Crystal record: NaAlCrO4 (P213)

The starting structure is that of NaAlSiO4 (P213), with Si replaced by Cr.

VASP relaxed the atoms and the lattice in PBE+U, with PBE PAW potentials (O, Na_pv, Al, Cr_pv), a 520 eV cutoff, Gaussian smearing of 0.05 eV, U = 3.7 eV on Cr d and 3×3×3 k-points along the computed cell's own vectors. r2SCAN was run once at that geometry, with no U, from the same starting spins. Its potential for Cr has the 3p shell in the core. The spins are collinear and spin–orbit coupling is left out, so no moment has an orbital part. An atom's moment is the part within a sphere round it, so the atoms' moments needn't add up to the cell's. In a test, such moments on V to Ni lay typically 0.2 to 0.4 μB from measured ordered moments. In a test, a search of spin orders like the one below ended with antiparallel spins for three in four known antiferromagnets, and with parallel ones for seven in eight ferromagnets.

Computing times, on virtual CPUs of a shared Intel Xeon server
Method | k-points | Work | Runs | Total CPU time
PBE+U (VASP) | 3×3×3 | 1 cell of 28 atoms, relaxed | 4 | 52 min
r2SCAN (VASP) | 3×3×3 | 1 cell of 28 atoms, fixed geometry | 1 | 30 min
A total includes any relaxation, mostly from another method's geometry, and further runs for band edges, spin states, other properties or references, whose cells and meshes can differ.

The PBE+U formation energy is against the pure elements, each relaxed by the same method but with no U on Cr. It includes the fitted corrections of Wang et al. (2021) that the Materials Project uses: −0.687 eV for each O and −1.999 eV for each Cr. In a test on known compounds, such values lay typically 0.05 eV per atom from measured enthalpies, and over 0.18 in one case of ten. It doesn't show whether the crystal is stable against other compounds.

The crystal is cubic (P213). Its 28-atom cell in POSCAR format:
NaAlCrO4
1.0
7.6604 0 0
0 7.6604 0
0 0 7.6604
O Na Al Cr
16 4 4 4
Direct
0.8715 0.3208 0.5217
0.3715 0.1792 0.4783
0.1285 0.8208 0.9783
0.1792 0.4783 0.3715
0.9783 0.1285 0.8208
0.4783 0.3715 0.1792
0.3208 0.5217 0.8715
0.5217 0.8715 0.3208
0.8208 0.9783 0.1285
0.6792 0.0217 0.6285
0.0217 0.6285 0.6792
0.6285 0.6792 0.0217
0.1597 0.1597 0.1597
0.3403 0.8403 0.6597
0.6597 0.3403 0.8403
0.8403 0.6597 0.3403
0.2171 0.2829 0.7171
0.2829 0.7171 0.2171
0.7171 0.2171 0.2829
0.7829 0.7829 0.7829
0.7081 0.7919 0.2081
0.7919 0.2081 0.7081
0.2081 0.7081 0.7919
0.2919 0.2919 0.2919
0.9724 0.5276 0.4724
0.5276 0.4724 0.9724
0.4724 0.9724 0.5276
0.0276 0.0276 0.0276

Spin moments in μB, in the same order of atoms:
PBE+U: −0.01 −0.01 −0.01 −0.01 −0.01 −0.01 −0.01 −0.01 −0.01 −0.01 −0.01 −0.01 −0.01 −0.01 −0.01 −0.01 0.00 0.00 0.00 0.00 0.00 0.00 0.00 0.00 1.95 1.95 1.95 1.95
r2SCAN: 0.01 0.01 0.01 0.01 0.01 0.01 0.01 0.01 0.01 0.01 0.01 0.01 0.01 0.01 0.01 0.01 0.00 0.00 0.00 0.00 0.01 0.01 0.01 0.01 1.84 1.84 1.84 1.84

Property | Method and value
Net spin moment of the 28-atom cell | PBE+U gives 8.00 μB, r2SCAN gives 7.99 μB
Formation energy | PBE+U gives −2.466 eV/atom
Volume | PBE+U gives 16.05 Å³ per atom

In PBE+U the state given has parallel spins, and a gap at the computed k-points. Its spins started with sizes of 4 μB on Cr. The crystal was first relaxed from a start with parallel spins, and two other patterns of signs were then tried at that geometry. The first state is the one given. The nearest other had antiparallel spins that don't cancel, with a net moment of 4.00 μB for this cell, and lay 2 meV per atom of Cr above it. So small a difference leaves the true order open. The relaxation kept the symmetry of the atoms and their starting spins. Any distortions of under 0.02 Å were then averaged out.